Relaxed structures: TaMoN

In TaMoN, one Mo atom in 8 was replaced by In or Sb. All runs used one cell of 24 atoms, in which the atoms and the lattice relaxed.

In substituting for Mo in TaMoN (P4/nmm), 1 in 8, relaxed in r2SCAN:
{"group": "I4mm", "cell": {"a": 6.131, "c": 15.995}, "sites": [["In", "2a", 0, 0, 0.2932], ["Mo", "2a", 0, 0, 0.8027], ["Mo", "4b", 0, 0.5, 0.3007], ["Mo", "8c", 0.242, 0.242, 0.6974], ["N", "2a", 0, 0, 0.4474], ["N", "2a", 0, 0, 0.9412], ["N", "4b", 0, 0.5, 0.4397], ["N", "8c", 0.2494, 0.2494, 0.0602], ["Ta", "2a", 0, 0, 0.0832], ["Ta", "2a", 0, 0, 0.5823], ["Ta", "4b", 0, 0.5, 0.0822], ["Ta", "8c", 0.2494, 0.2494, 0.4186]]}

In substituting for Mo in TaMoN (P4/nmm), 1 in 8, relaxed in PBEsol:
{"group": "I4mm", "cell": {"a": 6.113, "c": 15.837}, "sites": [["In", "2a", 0, 0, 0.2933], ["Mo", "2a", 0, 0, 0.8029], ["Mo", "4b", 0, 0.5, 0.3004], ["Mo", "8c", 0.2423, 0.2423, 0.6975], ["N", "2a", 0, 0, 0.4469], ["N", "2a", 0, 0, 0.9408], ["N", "4b", 0, 0.5, 0.4386], ["N", "8c", 0.2496, 0.2496, 0.0611], ["Ta", "2a", 0, 0, 0.0821], ["Ta", "2a", 0, 0, 0.5815], ["Ta", "4b", 0, 0.5, 0.0808], ["Ta", "8c", 0.2495, 0.2495, 0.4197]]}

Sb substituting for Mo in TaMoN (P4/nmm), 1 in 8, relaxed in r2SCAN:
{"group": "I4mm", "cell": {"a": 6.126, "c": 16.043}, "sites": [["Mo", "2a", 0, 0, 0.8028], ["Mo", "4b", 0, 0.5, 0.3025], ["Mo", "8c", 0.2425, 0.2425, 0.6968], ["N", "2a", 0, 0, 0.4503], ["N", "2a", 0, 0, 0.941], ["N", "4b", 0, 0.5, 0.4401], ["N", "8c", 0.2492, 0.2492, 0.06], ["Sb", "2a", 0, 0, 0.2874], ["Ta", "2a", 0, 0, 0.0817], ["Ta", "2a", 0, 0, 0.5832], ["Ta", "4b", 0, 0.5, 0.0823], ["Ta", "8c", 0.2478, 0.2478, 0.4191]]}

Sb substituting for Mo in TaMoN (P4/nmm), 1 in 8, relaxed in PBEsol:
{"group": "I4mm", "cell": {"a": 6.104, "c": 15.908}, "sites": [["Mo", "2a", 0, 0, 0.8032], ["Mo", "4b", 0, 0.5, 0.3024], ["Mo", "8c", 0.2421, 0.2421, 0.6968], ["N", "2a", 0, 0, 0.4497], ["N", "2a", 0, 0, 0.9404], ["N", "4b", 0, 0.5, 0.4392], ["N", "8c", 0.2496, 0.2496, 0.0608], ["Sb", "2a", 0, 0, 0.2878], ["Ta", "2a", 0, 0, 0.0802], ["Ta", "2a", 0, 0, 0.5824], ["Ta", "4b", 0, 0.5, 0.0808], ["Ta", "8c", 0.2476, 0.2476, 0.4202]]}
